Relaxed structures: HfZrSe4

The amount of Br in strained HfZrSe4 was varied, by putting it in place of one Se atom (next to 3 Zr) in cells of 24 and 6 atoms. In each cell the atoms and the lattice normal to the strained plane relaxed.

HfZrSe4 (P-3m1), under +1.5% of biaxial strain in the (0001) plane, relaxed in r2SCAN+rVV10 (VASP):
{"group": "P-3m1", "cell": {"a": 3.784, "c": 12.382}, "sites": [["Hf", "1a", 0, 0, 0], ["Se", "2d", "1/3", "2/3", 0.373], ["Se", "2d", "1/3", "2/3", 0.8756], ["Zr", "1b", 0, 0, 0.5]]}

Br substituting for Se (next to 3 Zr) in HfZrSe4 (P-3m1), under +1.5% of biaxial strain in the (0001) plane, 6.25% Br, spin-polarized, relaxed in rev-vdW-DF2 (VASP):
{"group": "P3m1", "cell": {"a": 7.568, "c": 12.313}, "sites": [["Br", "1a", 0, 0, 0.3652], ["Hf", "1b", "1/3", "2/3", 0.9985], ["Hf", "3d", 0.3334, 0.1667, 0.9991], ["Se", "1a", 0, 0, 0.8726], ["Se", "1c", "2/3", "1/3", 0.1258], ["Se", "1c", "2/3", "1/3", 0.6347], ["Se", "3d", 0.1652, 0.3304, 0.629], ["Se", "3d", 0.1671, 0.3342, 0.1256], ["Se", "3d", 0.5, 0.0001, 0.8723], ["Se", "3d", 0.5011, 0.0021, 0.3713], ["Zr", "1b", "1/3", "2/3", 0.5012], ["Zr", "3d", 0.3436, 0.1718, 0.5034]]}

Br substituting for Se (next to 3 Zr) in HfZrSe4 (P-3m1), under +1.5% of biaxial strain in the (0001) plane, 25% Br, spin-polarized, relaxed in rev-vdW-DF2 (VASP):
6
Lattice="1.8919 -3.2768 0 1.8919 3.2768 0 0 0 12.4494" pbc="T T T"
Se 1.892 -1.092 1.527
Br 1.892 1.092 4.564
Zr 0 0 6.338
Se 1.892 -1.092 7.888
Se 1.892 1.092 10.85
Hf 0 0 12.406
